Computed properties of CaYCo (Cmcm)

The starting structure is a calculated one from the Alexandria database (agm005685456).

Method
r2SCAN: meta-GGA DFT (VASP), gave the structure
PBEsol: plane-wave DFT (VASP), relaxed for itself

Computing times, on virtual CPUs of a shared Intel Xeon server
Method | k-points | One run
r2SCAN (VASP) | 9×9×9 | not given
r2SCAN (GPAW) | 9×9×9 | 1.9 h on 8 CPUs
PBEsol (VASP) | 9×9×9 | not given
MS0 (VASP) | 9×9×9 | not given
One run is the wall time to compute the 6-atom cell from scratch, at fixed geometry with those k-points, plus any analysis of its bands, orbitals and charges, which differs between methods.

r2SCAN tends to overstate a metal's moments. The density of states is a broadened average over interpolated bands, and can be 20% or more from the value at the Fermi level itself. The spins were started parallel.

Structure
The crystal is orthorhombic (Cmcm). Its primitive cell in POSCAR format:
CaYCo
1.0
0 0 -3.877
-3.9721 0 0
-1.986 10.9821 0
Ca Co Y
2 2 2
Direct
0.75 0.8136 0.3728
0.25 0.1864 0.6272
0.75 0.9743 0.0514
0.25 0.0257 0.9486
0.75 0.5688 0.8623
0.25 0.4312 0.1377

Properties
Formation energy (eV/atom): r2SCAN gives −0.062, PBEsol gives −0.092
Spin moment per atom (μB): r2SCAN gives 0.22, PBEsol gives 0.04
Volume per atom (Å³): r2SCAN gives 28.19, PBEsol gives 25.80
Density of states within 0.4 eV of E_F (states/eV per atom): r2SCAN gives 0.84, PBEsol gives 1.21

It has no band gap in r2SCAN, and the states at the Fermi level are mainly Co d and Y d.